Crystal record: HgMoO3 (R32)

HgMoO3 was built from HgSnO3 (R32; itself made from Al2O3 by substitution) by replacing Sn by Mo.

How was it computed?
Structure relaxed by PBEsol in the program Quantum ESPRESSO. Relaxed separately: the machine-learned potential SevenNet-l3i5.

Computing times, on virtual CPUs of a shared server
Method | k-points | One run
PBEsol (Quantum ESPRESSO) | 7×7×7 | 2.7 min on 8 CPUs
r2SCAN (VASP) | 7×7×7 | not given
SevenNet-l3i5 | n/a | under 1 s on 1 CPU
One run is the wall time to compute the 10-atom cell from scratch, at fixed geometry with those k-points, plus any analysis of its bands, orbitals and charges, which differs between methods.

A machine-learned potential finds that this structure, once disturbed, distorts and gains at least 10 meV per atom. The density of states is a broadened average over interpolated bands, and can be 20% or more from the value at the Fermi level itself.

Where are the atoms?
{"space_group": "R32 (No. 155, hexagonal axes)", "abc_angstrom": [5.853, 5.853, 13.834], "angles": [90, 90, 120], "sites": [["O", "9d", 0, 0.7613, 0], ["O", "9e", 0, 0.4283, 0.5], ["Mo", "6c", 0, 0, 0.1085], ["Hg", "6c", 0, 0, 0.3349]]}

What does the calculation predict?
Property | Method and value
Formation energy (eV/atom) | PBEsol gives −1.260
Volume per atom (Å³) | PBEsol gives 13.68, SevenNet-l3i5 gives 15.08
Density of states at E_F (states/eV per atom) | PBEsol gives 0.55

It has no band gap in PBEsol, and the states at the Fermi level are mainly Mo d and O p.

What is known of its stability?
At 0 K, SevenNet-l3i5 finds it unstable, with imaginary vibration at the zone centre (down to 563i cm⁻¹).